Relaxed structures: TiCrP

In TiCrP, one Cr atom in 9 was replaced by Mn, Cu or Nb. All runs used one cell of 27 atoms, in which the atoms and the lattice relaxed.

Mn substituting for Cr in TiCrP (P-62m), 1 in 9, relaxed in r2SCAN (VASP):
27
Lattice="-3.182 5.5114 3.2285 -3.1905 -5.5162 3.2284 6.3724 0.005 3.2284" pbc="T T T"
P -0.007 0.012 1.611
Cr -0.814 -1.403 3.225
Cr 1.622 0.003 3.225
Cr -0.811 1.405 3.235
P -3.186 1.832 3.229
P 0.006 3.675 3.229
Ti -1.887 -3.288 4.847
Ti 1.283 -2.222 4.834
Ti -2.574 -0.008 4.84
P 0 0 4.838
Ti 3.791 -0.01 4.847
Ti 1.294 2.225 4.84
Ti -1.898 3.287 4.84
Cr -0.81 1.402 6.448
Mn 2.376 -4.115 6.46
P 0.017 -3.678 6.459
P 3.177 -1.853 6.459
Cr -0.804 -1.4 6.459
Cr -4.763 0.005 6.458
Cr 1.615 -0.004 6.459
P -3.181 1.833 6.454
P 0.004 3.671 6.454
Cr 2.377 4.128 6.458
Ti 1.28 -2.217 8.081
Ti -2.579 -0.01 8.07
P -0.008 0.014 8.079
Ti 1.298 2.228 8.07

Mn substituting for Cr in TiCrP (P-62m), 1 in 9, relaxed in PBEsol (VASP):
27
Lattice="-3.1629 5.4783 3.2022 -3.1704 -5.4824 3.2019 6.3331 0.0045 3.2019" pbc="T T T"
P -0.007 0.013 1.599
Cr -0.809 -1.393 3.198
Cr 1.611 0.004 3.198
Cr -0.805 1.395 3.212
P -3.166 1.822 3.202
P 0.005 3.653 3.202
Ti -1.873 -3.262 4.807
Ti 1.28 -2.216 4.796
Ti -2.565 -0.008 4.801
P 0.001 -0.002 4.799
Ti 3.761 -0.009 4.807
Ti 1.289 2.218 4.801
Ti -1.884 3.263 4.8
Mn 2.362 -4.09 6.406
P 0.016 -3.656 6.407
P 3.159 -1.842 6.407
Cr -0.798 -1.391 6.407
Cr -4.735 0.005 6.406
Cr 1.604 -0.005 6.407
Cr -0.804 1.393 6.392
P -3.162 1.822 6.401
P 0.003 3.65 6.401
Cr 2.363 4.103 6.406
Ti 1.276 -2.21 8.014
Ti -2.569 -0.009 8.003
P -0.008 0.014 8.011
Ti 1.293 2.22 8.003

Cu substituting for Cr in TiCrP (P-62m), 1 in 9, relaxed in r2SCAN (VASP):
27
Lattice="-3.1734 5.4964 3.283 -3.1741 -5.4966 3.2825 6.3472 0.0005 3.2825" pbc="T T T"
P -0.009 0.015 1.705
P -3.168 -1.813 3.287
Cr -0.805 -1.421 3.293
Cr 1.633 -0.014 3.293
P -3.169 1.837 3.294
P 3.154 1.837 3.287
P -0.006 3.663 3.294
Cr -0.805 1.395 3.36
Ti -1.879 -3.264 4.945
Ti 1.292 -2.237 4.877
Ti -2.561 0 4.926
P 0.017 -0.029 4.914
Ti 3.766 -0.005 4.945
Ti 1.281 2.218 4.926
Ti -1.893 3.279 4.932
Cr -0.797 -1.409 6.541
Cr 1.619 -0.014 6.541
Cr -0.801 1.387 6.475
Cu 2.375 -4.113 6.583
Cr -4.783 0.017 6.567
P -3.175 1.817 6.554
P 0.014 3.658 6.554
Cr 2.377 4.151 6.567
P -0.015 0.026 8.146
Ti 1.27 -2.199 8.243
Ti -2.583 -0.013 8.194
Ti 1.302 2.231 8.194

Cu substituting for Cr in TiCrP (P-62m), 1 in 9, relaxed in PBEsol (VASP):
27
Lattice="-3.1549 5.4645 3.2536 -3.1522 -5.4635 3.2545 6.3077 -0.0019 3.2545" pbc="T T T"
P -0.012 0.021 1.68
P -3.143 -1.792 3.255
Cr -0.797 -1.41 3.259
Cr 1.62 -0.015 3.259
Cr -0.797 1.381 3.337
P -3.147 1.823 3.266
P 3.124 1.826 3.255
P -0.005 3.637 3.266
Ti 1.291 -2.236 4.842
Ti -1.865 -3.237 4.897
Ti -2.552 -0.002 4.886
P 0.021 -0.036 4.873
Ti 3.736 -0.003 4.897
Ti 1.278 2.209 4.886
Ti -1.882 3.26 4.886
Cr -0.793 1.373 6.418
Cu 2.358 -4.084 6.524
Cr -0.792 -1.4 6.492
Cr -4.745 0.014 6.511
Cr 1.609 -0.014 6.492
P -3.152 1.81 6.496
P 0.009 3.635 6.496
Cr 2.36 4.116 6.511
Ti -2.57 -0.007 8.123
P -0.015 0.026 8.087
Ti 1.291 2.222 8.123
Ti 1.269 -2.198 8.168

Nb substituting for Cr in TiCrP (P-62m), 1 in 9, relaxed in r2SCAN (VASP):
27
Lattice="-3.2291 5.593 3.2558 -3.1933 -5.5721 3.2555 6.4223 -0.0206 3.2555" pbc="T T T"
P 0.044 -0.076 1.68
Cr -0.813 1.408 3.227
P 0.007 -3.719 3.26
P 3.217 -1.865 3.26
P -3.179 -1.777 3.258
Cr -0.8 -1.42 3.289
Cr 1.63 -0.017 3.289
P -3.206 1.878 3.251
P 3.128 1.865 3.258
P -0.023 3.716 3.251
Ti -1.906 -3.307 4.895
Ti 1.282 -2.22 4.87
Ti -2.594 0.038 4.893
P -0.012 0.022 4.892
Ti 3.817 -0.003 4.895
Ti 1.264 2.266 4.893
Ti -1.91 3.308 4.891
Nb 2.413 -4.18 6.505
Cr -0.833 -1.418 6.48
Cr -4.774 -0.01 6.51
Cr 1.644 0.013 6.48
Cr -0.818 1.416 6.54
Cr 2.396 4.129 6.51
Ti 1.298 -2.248 8.147
P 0.038 -0.066 8.074
Ti -2.622 0.001 8.118
Ti 1.31 2.271 8.118

Nb substituting for Cr in TiCrP (P-62m), 1 in 9, relaxed in PBEsol (VASP):
27
Lattice="-3.2115 5.5625 3.2257 -3.173 -5.5396 3.2246 6.3839 -0.0218 3.2246" pbc="T T T"
P 0.046 -0.079 1.66
P 0.009 -3.699 3.232
P 3.199 -1.857 3.232
P -3.161 -1.76 3.226
Cr -0.807 1.397 3.194
P -3.188 1.867 3.219
P 3.105 1.857 3.226
P -0.022 3.694 3.219
Cr -0.794 -1.411 3.259
Cr 1.62 -0.018 3.259
Ti -1.896 -3.284 4.843
Ti 1.278 -2.213 4.826
Ti -2.584 0.039 4.848
P -0.014 0.024 4.846
Ti 3.792 0 4.843
Ti 1.258 2.258 4.848
Ti -1.895 3.283 4.845
Nb 2.398 -4.154 6.442
Cr -0.829 -1.407 6.418
Cr -4.745 -0.009 6.448
Cr 1.633 0.014 6.418
Cr 2.38 4.105 6.448
Cr -0.813 1.407 6.482
P 0.039 -0.068 8.002
Ti -2.61 0.002 8.047
Ti 1.303 2.262 8.047
Ti 1.293 -2.24 8.067
